Relaxed structures: MoSeS

Biaxial strain was applied to MoSeS in the (0001) plane. Positive strain is tensile. Indices refer to the conventional cell of the ordered crystal (P-6m2). The atoms and the rest of the lattice relaxed, so that the only stress is the imposed one.

MoSeS (P-6m2), -0.75% biaxial strain in the (0001) plane, relaxed in PBE+D3(BJ) (VASP):
{"group": "P-6m2", "cell": {"a": 3.187, "c": 24.894}, "sites": [["Mo", "1e", "2/3", "1/3", 0], ["Mo", "1f", "2/3", "1/3", 0.5], ["Mo", "2h", "1/3", "2/3", 0.2592], ["S", "2h", "1/3", "2/3", 0.4376], ["S", "2i", "2/3", "1/3", 0.3211], ["Se", "2h", "1/3", "2/3", 0.0687], ["Se", "2i", "2/3", "1/3", 0.1901]]}

MoSeS (P-6m2), +0.75% biaxial strain in the (0001) plane, relaxed in PBE+D3(BJ) (VASP):
{"group": "P-6m2", "cell": {"a": 3.235, "c": 24.755}, "sites": [["Mo", "1e", "2/3", "1/3", 0], ["Mo", "1f", "2/3", "1/3", 0.5], ["Mo", "2h", "1/3", "2/3", 0.2591], ["S", "2h", "1/3", "2/3", 0.4379], ["S", "2i", "2/3", "1/3", 0.3206], ["Se", "2h", "1/3", "2/3", 0.0683], ["Se", "2i", "2/3", "1/3", 0.1903]]}

MoSeS (P-6m2), +1.5% biaxial strain in the (0001) plane, relaxed in PBE+D3(BJ) (VASP):
{"group": "P-6m2", "cell": {"a": 3.259, "c": 24.688}, "sites": [["Mo", "1e", "2/3", "1/3", 0], ["Mo", "1f", "2/3", "1/3", 0.5], ["Mo", "2h", "1/3", "2/3", 0.259], ["S", "2h", "1/3", "2/3", 0.438], ["S", "2i", "2/3", "1/3", 0.3204], ["Se", "2h", "1/3", "2/3", 0.0681], ["Se", "2i", "2/3", "1/3", 0.1904]]}

MoSeS (P-6m2), +1.5% biaxial strain in the (0001) plane, other dimensions held, relaxed in PBE+D3(BJ) (VASP):
{"group": "P-6m2", "cell": {"a": 3.259, "c": 24.823}, "sites": [["Mo", "1e", "2/3", "1/3", 0], ["Mo", "1f", "2/3", "1/3", 0.5], ["Mo", "2h", "1/3", "2/3", 0.259], ["S", "2h", "1/3", "2/3", 0.4383], ["S", "2i", "2/3", "1/3", 0.3201], ["Se", "2h", "1/3", "2/3", 0.0678], ["Se", "2i", "2/3", "1/3", 0.1907]]}
